TaNb2VP4 (Cm)

This crystal was built from TaNb3P4 (Cm; itself made from NbP by substitution) by replacing 33.3% of the Nb by V in an ordered pattern.

VASP relaxed the cell in PBEsol, with PBE PAW potentials (P, V_sv, Nb_sv, Ta_pv), a 500 eV cutoff, Gaussian smearing of 0.1 eV. A copy was also relaxed with the machine-learned potential SevenNet-l3i5.

Computing times, on virtual CPUs of a shared server
Method | k-points | One run
PBEsol (VASP) | 12×12×6 | 4.2 min on 8 CPUs
SevenNet-l3i5 | n/a | under 1 s on 1 CPU
One run is the wall time to compute the 8-atom cell from scratch, at fixed geometry with those k-points, plus any analysis of its bands, orbitals and charges, which differs between methods.

The formation energy's elemental references include orthorhombic P.

The crystal is monoclinic (Cm). Its primitive cell in JSON:
{"lattice_angstrom": [[0.0, -3.2896, 0.0], [-5.7836, 1.6448, 0.0098], [1.8257, 0.0, -6.2647]], "species": ["P", "P", "P", "P", "V", "Nb", "Nb", "Ta"], "fractional": [[0.9222, 0.8445, 0.9476], [0.6648, 0.3297, 0.0779], [0.9199, 0.8397, 0.4732], [0.6633, 0.3265, 0.5864], [0.5005, 0.0009, 0.7506], [0.2517, 0.5034, 0.8741], [0.498, 0.996, 0.2488], [0.2491, 0.4982, 0.3762]]}

Ta has 6 P at 2.51 to 2.53 Å; Nb has 6 P at 2.48 to 2.53 Å; V has 6 P at 2.41 to 2.43 Å.

Method | Formation energy (eV/atom) | Volume per atom (Å³) | Bulk modulus (GPa)
PBEsol | −1.017 | 14.89 | n/a
SevenNet-l3i5 | −0.922 | 15.51 | 195

It has no band gap in PBEsol.

At 0 K, SevenNet-l3i5 finds no imaginary vibration in a supercell of 16 atoms. Its PBEsol energy of mixing from TaNb3P4 and TaV3P4 in the Cm structure is +15 meV/atom.